Relaxed structures: Hf3S4SeTe

In Hf3S4SeTe, one Se atom in 4 was replaced by P, Sb or Bi. All runs used one cell of 36 atoms, in which the atoms and the lattice relaxed.

Hf3S4SeTe (Cm), relaxed in r2SCAN+D3(BJ):
{"group": "Cm", "cell": {"a": 19.23, "b": 3.704, "c": 6.222, "beta": 90.39}, "sites": [["Hf", "2a", 0.0031, 0, 0.9869], ["Hf", "2a", 0.1651, 0.5, 0.9841], ["Hf", "2a", 0.3317, 0, 0.9867], ["S", "2a", 0.0574, 0.5, 0.2146], ["S", "2a", 0.1111, 0, 0.7563], ["S", "2a", 0.2774, 0.5, 0.7672], ["S", "2a", 0.4433, 0, 0.7717], ["Se", "2a", 0.2197, 0, 0.2429], ["Te", "2a", 0.3912, 0.5, 0.2896]]}

Hf3S4SeTe (Cm), relaxed in HSE06+D3(BJ):
{"group": "Cm", "cell": {"a": 19.024, "b": 3.665, "c": 5.967, "beta": 90.4}, "sites": [["Hf", "2a", 0.1683, 0.5, 0.0154], ["Hf", "2a", 0.3349, 0, 0.0153], ["Hf", "2a", 0.4969, 0.5, 0.0115], ["S", "2a", 0.0561, 0.5, 0.2395], ["S", "2a", 0.2231, 0, 0.2461], ["S", "2a", 0.3891, 0.5, 0.2548], ["S", "2a", 0.4426, 0, 0.7717], ["Se", "2a", 0.2799, 0.5, 0.745], ["Te", "2a", 0.1093, 0, 0.7008]]}

P substituting for Se in Hf3S4SeTe (Cm), 1 in 4, relaxed in r2SCAN+D3(BJ):
36
Lattice="0.0139 7.3158 6.2481 -0.0143 7.3159 -6.248 -9.6505 -1.8287 -0.0221" pbc="T T T"
P -4.278 7.319 -4.826
Te -7.561 5.483 -4.431
S -5.355 1.853 -1.487
S -2.158 3.642 -1.526
S -5.356 5.49 -1.479
S -2.156 7.316 -1.538
S -5.357 9.143 -1.48
S -2.162 10.989 -1.525
S -8.547 3.659 -1.441
S -8.549 7.32 -1.434
S -8.545 10.973 -1.435
Hf -6.288 0.001 -0.077
Hf -0.085 3.629 -0.12
Hf -6.379 3.652 -0.121
Hf -3.171 5.461 -0.107
Hf -6.376 7.317 -0.116
Hf -0.086 7.313 -0.112
Hf -3.179 9.165 -0.106
Hf -6.377 10.978 -0.112
Hf -0.106 10.992 -0.106
Hf -3.218 1.756 -0.032
Hf -3.215 12.88 -0.027
S -1.106 5.485 1.329
S -1.111 9.143 1.334
S -1.089 1.83 1.354
S -1.092 12.806 1.353
Se -4.258 3.671 1.517
Se -4.248 7.314 1.497
Se -4.257 10.959 1.52
Te -7.559 1.84 1.808
Te -7.569 5.489 1.808
Te -7.565 9.136 1.808
S -2.11 7.315 4.716
S -5.342 5.461 4.766
S -8.519 7.313 4.82
Hf -0.056 7.332 6.148

P substituting for Se in Hf3S4SeTe (Cm), 1 in 4, relaxed in rVV10:
36
Lattice="0.0059 7.3938 6.2268 -0.0065 7.3944 -6.2274 -9.7531 -1.8482 -0.0096" pbc="T T T"
P -4.315 7.398 -4.772
Te -7.635 5.543 -4.378
S -2.185 7.395 -1.559
S -5.409 1.874 -1.501
S -2.188 3.679 -1.547
S -5.41 5.549 -1.494
S -5.412 9.241 -1.495
S -2.191 11.108 -1.544
S -8.641 3.697 -1.449
S -8.643 7.399 -1.441
S -8.64 11.091 -1.443
Hf -6.347 0.001 -0.072
Hf -6.446 3.691 -0.123
Hf -0.091 3.666 -0.131
Hf -3.201 5.518 -0.103
Hf -6.44 7.395 -0.116
Hf -0.091 7.392 -0.119
Hf -3.21 9.264 -0.103
Hf -6.443 11.096 -0.114
Hf -0.113 11.11 -0.113
Hf -3.252 1.771 -0.02
Hf -3.248 13.021 -0.015
S -1.114 5.544 1.349
S -1.097 1.849 1.375
S -1.12 9.241 1.355
S -1.101 12.944 1.374
Se -4.291 7.392 1.536
Se -4.301 3.711 1.557
Se -4.301 11.076 1.56
Te -7.639 1.86 1.84
Te -7.649 5.547 1.841
Te -7.645 9.234 1.841
S -5.404 5.519 4.731
S -2.146 7.393 4.675
S -8.619 7.392 4.791
Hf -0.069 7.411 6.116

P substituting for Se in Hf3S4SeTe (Cm), 1 in 4, relaxed in HSE06+D3(BJ):
36
Lattice="0.0077 7.2244 5.9943 -0.0084 7.225 -5.995 -9.549 -1.8057 -0.0121" pbc="T T T"
S -1.086 5.421 -4.609
P -4.241 7.228 -4.542
Te -7.467 5.416 -4.188
S -5.283 1.831 -1.502
S -2.138 3.591 -1.526
S -5.285 5.424 -1.499
S -2.137 7.225 -1.545
S -5.288 9.027 -1.5
S -2.142 10.858 -1.525
S -8.469 3.611 -1.445
S -8.471 7.23 -1.438
S -8.467 10.838 -1.438
Hf -6.221 0.001 -0.085
Hf -6.309 3.609 -0.128
Hf -0.084 3.584 -0.105
Hf -3.139 5.393 -0.096
Hf -6.307 7.226 -0.122
Hf -0.087 7.222 -0.103
Hf -3.147 9.05 -0.096
Hf -6.308 10.84 -0.12
Hf -0.105 10.855 -0.093
Hf -3.183 1.735 -0.015
Hf -3.182 12.718 -0.012
S -1.074 1.808 1.387
S -1.094 5.418 1.358
S -1.099 9.028 1.362
Se -4.224 3.628 1.535
Se -4.212 7.223 1.514
Se -4.224 10.82 1.537
Te -7.471 1.818 1.797
Te -7.483 5.42 1.797
Te -7.478 9.022 1.797
S -5.278 5.392 4.497
S -2.095 7.224 4.464
S -8.444 7.221 4.565
Hf -0.062 7.239 5.91

Sb substituting for Se in Hf3S4SeTe (Cm), 1 in 4, relaxed in r2SCAN+D3(BJ):
36
Lattice="0.0151 7.3593 6.2828 -0.0153 7.3594 -6.2828 -9.6274 -1.8397 -0.0245" pbc="T T T"
Te -7.525 5.525 -4.512
Sb -4.287 7.362 -4.473
S -5.345 1.864 -1.506
S -8.538 3.69 -1.451
S -2.149 3.701 -1.531
S -5.337 5.533 -1.452
S -2.153 7.359 -1.496
S -5.335 9.182 -1.457
S -8.532 11.032 -1.465
S -2.145 11.018 -1.532
S -8.528 7.353 -1.436
Hf -6.373 0 -0.194
Hf -3.18 1.827 -0.144
Hf -6.386 3.69 -0.121
Hf -0.07 3.666 -0.105
Hf -3.17 5.507 -0.07
Hf -6.384 7.36 -0.082
Hf -0.069 7.36 -0.082
Hf -3.174 9.207 -0.07
Hf -6.379 11.028 -0.129
Hf -0.078 11.048 -0.098
Hf -3.173 12.897 -0.146
S -1.087 1.833 1.317
S -1.088 5.509 1.348
S -1.093 12.89 1.319
S -1.093 9.208 1.35
Se -4.246 3.656 1.508
Se -4.237 7.359 1.533
Se -4.247 11.062 1.504
Te -7.513 1.826 1.773
Te -7.535 5.507 1.804
Te -7.539 9.215 1.795
S -2.117 7.361 4.725
S -5.327 5.498 4.776
S -8.539 7.363 4.797
Hf -0.036 7.367 6.177

Sb substituting for Se in Hf3S4SeTe (Cm), 1 in 4, relaxed in rVV10:
36
Lattice="0.0121 7.4359 6.2635 -0.0123 7.4364 -6.264 -9.7267 -1.8589 -0.0195" pbc="T T T"
Te -7.599 5.585 -4.464
Sb -4.32 7.439 -4.419
S -2.174 3.743 -1.554
S -2.171 11.129 -1.555
S -5.4 1.886 -1.53
S -8.629 3.729 -1.467
S -5.389 5.592 -1.467
S -2.18 7.436 -1.512
S -5.386 9.276 -1.472
S -8.622 11.147 -1.481
S -8.618 7.43 -1.45
Hf -6.436 0 -0.204
Hf -3.212 1.846 -0.157
Hf -3.203 13.032 -0.159
Hf -6.454 3.729 -0.128
Hf -0.075 3.703 -0.109
Hf -3.201 5.563 -0.061
Hf -6.452 7.437 -0.081
Hf -0.073 7.437 -0.087
Hf -3.206 9.303 -0.06
Hf -6.444 11.141 -0.134
Hf -0.083 11.163 -0.103
S -1.099 1.85 1.334
S -1.105 13.026 1.336
S -1.095 5.565 1.372
S -1.1 9.305 1.374
Se -4.289 3.688 1.544
Se -4.29 11.184 1.54
Se -4.282 7.436 1.574
Te -7.589 1.844 1.802
Te -7.614 5.563 1.835
Te -7.618 9.313 1.825
S -5.386 5.553 4.733
S -2.141 7.437 4.677
S -8.629 7.44 4.761
Hf -0.04 7.443 6.153

Sb substituting for Se in Hf3S4SeTe (Cm), 1 in 4, relaxed in HSE06+D3(BJ):
36
Lattice="0.0133 7.2626 6.0191 -0.0114 7.2622 -6.0186 -9.5265 -1.8168 -0.0194" pbc="T T T"
S -1.095 5.454 -4.67
Te -7.433 5.454 -4.254
Sb -4.247 7.266 -4.216
S -5.279 1.843 -1.53
S -8.458 3.639 -1.458
S -2.124 3.657 -1.536
S -5.266 5.462 -1.468
S -2.136 7.262 -1.496
S -5.263 9.059 -1.472
S -8.45 10.887 -1.469
S -2.123 10.869 -1.537
S -8.447 7.255 -1.443
Hf -6.303 -0.002 -0.204
Hf -3.143 1.798 -0.144
Hf -6.318 3.639 -0.13
Hf -0.069 3.615 -0.089
Hf -3.138 5.431 -0.052
Hf -6.317 7.263 -0.084
Hf -0.07 7.262 -0.073
Hf -6.31 10.882 -0.131
Hf -0.079 10.903 -0.088
Hf -3.137 12.731 -0.142
Hf -3.142 9.087 -0.049
S -1.076 1.81 1.348
S -1.075 5.437 1.38
S -1.078 9.087 1.381
Se -4.212 3.596 1.524
Se -4.211 10.928 1.524
Se -4.205 7.261 1.554
Te -7.423 1.802 1.764
Te -7.45 5.43 1.793
Te -7.454 9.095 1.785
S -2.083 7.262 4.449
S -5.264 5.419 4.49
S -8.463 7.264 4.528
Hf -0.036 7.27 5.933

Bi substituting for Se in Hf3S4SeTe (Cm), 1 in 4, relaxed in r2SCAN+D3(BJ):
36
Lattice="0.0209 7.3733 6.3022 -0.0187 7.373 -6.3018 -9.6163 -1.8447 -0.0321" pbc="T T T"
Te -7.513 5.543 -4.556
Bi -4.286 7.376 -4.395
S -5.344 1.869 -1.526
S -8.53 3.7 -1.454
S -2.14 3.729 -1.538
S -2.149 7.372 -1.475
S -8.521 11.045 -1.479
S -2.132 11.017 -1.539
S -5.328 5.545 -1.437
S -8.516 7.362 -1.432
S -5.323 9.193 -1.445
Hf -6.395 -0.002 -0.244
Hf -3.167 1.849 -0.208
Hf -3.157 12.901 -0.212
Hf -6.387 3.697 -0.118
Hf -0.066 3.677 -0.095
Hf -3.167 5.518 -0.05
Hf -6.383 7.373 -0.062
Hf -0.06 7.374 -0.062
Hf -3.17 9.221 -0.05
Hf -6.377 11.045 -0.132
Hf -0.067 11.066 -0.086
S -1.099 1.826 1.296
S -1.106 12.927 1.301
S -1.081 5.513 1.362
S -1.087 9.23 1.364
Se -4.235 3.633 1.5
Se -4.236 11.113 1.493
Se -4.23 7.374 1.55
Te -7.49 1.812 1.756
Te -7.521 5.51 1.807
Te -7.53 9.242 1.793
S -2.11 7.375 4.719
S -5.32 5.507 4.773
S -8.538 7.381 4.789
Hf -0.022 7.378 6.189

Bi substituting for Se in Hf3S4SeTe (Cm), 1 in 4, relaxed in rVV10:
36
Lattice="0.0183 7.4468 6.2852 -0.0167 7.4471 -6.2853 -9.7153 -1.8627 -0.0282" pbc="T T T"
Te -7.587 5.601 -4.508
Bi -4.32 7.449 -4.343
S -5.399 1.889 -1.551
S -2.164 3.772 -1.564
S -2.156 11.122 -1.564
S -8.621 3.738 -1.472
S -5.38 5.602 -1.452
S -2.177 7.446 -1.49
S -5.374 9.284 -1.459
S -8.61 11.156 -1.496
S -8.605 7.435 -1.449
Hf -6.462 0 -0.258
Hf -3.196 1.871 -0.227
Hf -3.184 13.027 -0.231
Hf -6.455 3.736 -0.125
Hf -0.071 3.715 -0.096
Hf -6.452 7.447 -0.061
Hf -0.065 7.448 -0.068
Hf -6.442 11.154 -0.139
Hf -0.071 11.176 -0.09
Hf -3.199 5.573 -0.039
Hf -3.201 9.313 -0.038
S -1.112 1.842 1.313
S -1.119 13.057 1.317
S -1.088 5.568 1.387
S -1.094 9.323 1.389
Se -4.278 3.662 1.535
Se -4.281 11.232 1.528
Se -4.276 7.447 1.593
Te -7.566 1.83 1.786
Te -7.601 5.564 1.838
Te -7.61 9.337 1.824
S -5.377 5.561 4.732
S -2.133 7.448 4.672
S -8.629 7.456 4.753
Hf -0.025 7.451 6.171

Bi substituting for Se in Hf3S4SeTe (Cm), 1 in 4, relaxed in HSE06+D3(BJ):
36
Lattice="0.0257 7.2936 6.0457 -0.0237 7.296 -6.0484 -9.4904 -1.8249 -0.0383" pbc="T T T"
S -1.125 5.499 -4.718
Te -7.404 5.491 -4.313
Bi -4.221 7.295 -4.167
S -5.271 1.858 -1.558
S -2.1 10.892 -1.554
S -8.431 3.661 -1.472
S -2.105 3.696 -1.548
S -5.251 5.488 -1.457
S -8.415 7.284 -1.452
S -2.122 7.292 -1.482
S -5.248 9.093 -1.465
S -8.421 10.928 -1.495
Hf -6.305 -0.001 -0.259
Hf -3.127 1.832 -0.216
Hf -3.12 12.761 -0.224
Hf -0.063 3.642 -0.081
Hf -6.304 3.657 -0.128
Hf -6.305 7.296 -0.067
Hf -0.06 7.297 -0.052
Hf -6.295 10.929 -0.141
Hf -0.068 10.947 -0.076
Hf -3.131 5.46 -0.04
Hf -3.133 9.125 -0.043
S -1.092 1.807 1.325
S -1.065 5.454 1.391
S -1.073 9.133 1.391
Se -4.187 3.593 1.508
Se -4.185 10.996 1.499
Se -4.183 7.296 1.562
Te -7.38 1.784 1.742
Te -7.419 5.449 1.79
Te -7.43 9.147 1.777
S -2.061 7.296 4.449
S -5.242 5.438 4.484
S -8.43 7.301 4.522
Hf -0.017 7.296 5.952
